Relaxed structures: Sc4Rh2Ga

Films of Sc4Rh2Ga with (0001) faces were cut to different thicknesses. Each has the bulk's composition, and bare surfaces. Indices refer to the conventional cell of the ordered crystal (R-3m). The in-plane lattice was held at the bulk's, and all atoms relaxed.

The (0001) surface of Sc4Rh2Ga (R-3m), 7.3 Å film, relaxed in r2SCAN:
7
Lattice="4.5901 0 0 -2.2951 3.9751 0 0 0 18.6716" pbc="T T F"
Sc 2.295 1.325 6.543
Rh 0 0 7.641
Sc 0 2.65 8.294
Ga 2.295 1.325 9.336
Sc 0 0 10.378
Rh 0 2.65 11.031
Sc 2.295 1.325 12.129

The (0001) surface of Sc4Rh2Ga (R-3m), 7.3 Å film, relaxed in PBEsol:
7
Lattice="4.5544 0 0 -2.2772 3.9442 0 0 0 18.6716" pbc="T T F"
Sc 2.277 1.315 6.561
Rh 0 0 7.654
Sc 0 2.629 8.3
Ga 2.277 1.315 9.336
Sc 0 0 10.372
Rh 0 2.629 11.018
Sc 2.277 1.315 12.11

The (0001) surface of Sc4Rh2Ga (R-3m), 14.5 Å film, relaxed in r2SCAN:
14
Lattice="4.5901 0 0 -2.2951 3.9751 0 0 0 25.9383" pbc="T T F"
Sc 2.295 1.325 6.496
Rh 0 0 7.619
Sc 0 2.65 8.246
Ga 2.295 1.325 9.273
Sc 0 0 10.368
Rh 0 2.65 11.06
Sc 2.295 1.325 12.15
Sc 0 2.65 13.788
Rh 2.295 1.325 14.879
Sc 0 0 15.571
Ga 0 2.65 16.666
Sc 2.295 1.325 17.693
Rh 0 0 18.319
Sc 0 2.65 19.443

The (0001) surface of Sc4Rh2Ga (R-3m), 14.5 Å film, relaxed in PBEsol:
14
Lattice="4.5544 0 0 -2.2772 3.9442 0 0 0 25.9383" pbc="T T F"
Sc 2.277 1.315 6.547
Rh 0 0 7.667
Sc 0 2.629 8.287
Ga 2.277 1.315 9.304
Sc 0 0 10.396
Rh 0 2.629 11.071
Sc 2.277 1.315 12.158
Sc 0 2.629 13.78
Rh 2.277 1.315 14.867
Sc 0 0 15.542
Ga 0 2.629 16.635
Sc 2.277 1.315 17.651
Rh 0 0 18.272
Sc 0 2.629 19.391

The (0001) surface of Sc4Rh2Ga (R-3m), 21.8 Å film, relaxed in r2SCAN:
21
Lattice="4.5901 0 0 -2.2951 3.9751 0 0 0 33.2051" pbc="T T F"
Sc 2.295 1.325 6.462
Rh 0 0 7.585
Sc 0 2.65 8.212
Ga 2.295 1.325 9.238
Sc 0 0 10.331
Rh 0 2.65 11.024
Sc 2.295 1.325 12.114
Sc 0 2.65 13.742
Rh 2.295 1.325 14.853
Sc 0 0 15.518
Ga 0 2.65 16.603
Sc 2.295 1.325 17.687
Rh 0 0 18.352
Sc 0 2.65 19.463
Sc 0 0 21.091
Rh 0 2.65 22.182
Sc 2.295 1.325 22.874
Ga 0 0 23.967
Sc 0 2.65 24.993
Rh 2.295 1.325 25.62
Sc 0 0 26.743

The (0001) surface of Sc4Rh2Ga (R-3m), 21.8 Å film, relaxed in PBEsol:
21
Lattice="4.5544 0 0 -2.2772 3.9442 0 0 0 33.2051" pbc="T T F"
Sc 2.277 1.315 6.548
Rh 0 0 7.667
Sc 0 2.629 8.288
Ga 2.277 1.315 9.305
Sc 0 0 10.396
Rh 0 2.629 11.071
Sc 2.277 1.315 12.159
Sc 0 2.629 13.769
Rh 2.277 1.315 14.878
Sc 0 0 15.525
Ga 0 2.629 16.603
Sc 2.277 1.315 17.68
Rh 0 0 18.327
Sc 0 2.629 19.436
Sc 0 0 21.046
Rh 0 2.629 22.134
Sc 2.277 1.315 22.809
Ga 0 0 23.9
Sc 0 2.629 24.917
Rh 2.277 1.315 25.538
Sc 0 0 26.657
